Relaxed structures: In4CN3

In In4CN3, one C atom in 4 was replaced by O, P or As. All runs used one cell of 32 atoms, in which the atoms and the lattice relaxed.

O substituting for C in In4CN3 (Pm-3m), 1 in 4, relaxed in PBEsol (VASP):
{"group": "Im-3m", "cell": {"a": 9.354}, "sites": [["C", "6b", 0, 0, 0.5], ["In", "8c", 0.25, 0.25, 0.25], ["In", "12d", 0, 0.25, 0.5], ["In", "12e", 0, 0, 0.2544], ["N", "24h", 0, 0.246, 0.246], ["O", "2a", 0, 0, 0]]}

P substituting for C in In4CN3 (Pm-3m), 1 in 4, relaxed in PBEsol (VASP):
{"group": "Im-3m", "cell": {"a": 9.456}, "sites": [["C", "6b", 0, 0, 0.5], ["In", "8c", 0.25, 0.25, 0.25], ["In", "12d", 0, 0.25, 0.5], ["In", "12e", 0, 0, 0.2659], ["N", "24h", 0, 0.2511, 0.2511], ["P", "2a", 0, 0, 0]]}

As substituting for C in In4CN3 (Pm-3m), 1 in 4, relaxed in PBEsol (VASP):
{"group": "Im-3m", "cell": {"a": 9.486}, "sites": [["As", "2a", 0, 0, 0], ["C", "6b", 0, 0, 0.5], ["In", "8c", 0.25, 0.25, 0.25], ["In", "12d", 0, 0.25, 0.5], ["In", "12e", 0, 0, 0.2697], ["N", "24h", 0, 0.2514, 0.2514]]}
